RuNi3Ti3Al (R3m)

RuNi3Ti3Al was modelled from IrNi3Cu3Al (R3m; itself made from Cu3Al by substitution) by replacing Ir by Ru, then replacing Cu by Ti.

The geometry is from r2SCAN (VASP, 500 eV cutoff) under symmetry constraints. Values from PBEsol (GPAW) and the machine-learned potential SevenNet-0 follow a separate relaxation.

Computing times, on virtual CPUs of a shared Intel Xeon server
Method | k-points | One run
r2SCAN (VASP) | 11×11×11 | not given
r2SCAN (GPAW) | 11×11×11 | 37 min on 8 CPUs
PBEsol (GPAW) | 11×11×11 | 10 min on 8 CPUs
SevenNet-0 | n/a | under 1 s on 1 CPU
One run is the wall time to compute the 8-atom cell from scratch, at fixed geometry with those k-points, plus any analysis of its bands, orbitals and charges, which differs between methods.

A machine-learned potential finds that this structure, once disturbed, distorts and gains at least 53 meV per atom. The properties listed below are for a state with no moment on Ni. The density of states is a broadened average over interpolated bands, and can be 20% or more from the value at the Fermi level itself.

The crystal is trigonal (R3m). Its primitive cell in POSCAR format:
RuNi3Ti3Al
1.0
-4.2093 0 0
2.1047 -3.6454 0
2.1047 1.2151 7.0757
Al Ni Ti Ru
1 3 3 1
Direct
0.9832 0.4916 0.4748
0.4912 0.2456 0.7368
0.2553 0.1277 0.383
0.7572 0.3786 0.1357
0.2592 0.6296 0.8887
0.7635 0.8817 0.6452
0.5008 0.7504 0.2512
0.9897 0.9949 0.9846

At 0 K, SevenNet-0 finds it unstable, with imaginary vibration in a supercell of 32 atoms (down to 37i cm⁻¹).

Property | r2SCAN | PBEsol | SevenNet-0
Formation energy (eV/atom) | −0.328 | −0.323 | −0.501
Volume per atom (Å³) | 13.57 | 13.32 | 13.58
Bulk modulus (GPa) | n/a | n/a | 150
Density of states at E_F (states/eV per atom) | 0.83 | 0.92 | n/a

It has no band gap in r2SCAN, and the states at the Fermi level are mainly Ti d and Ni d.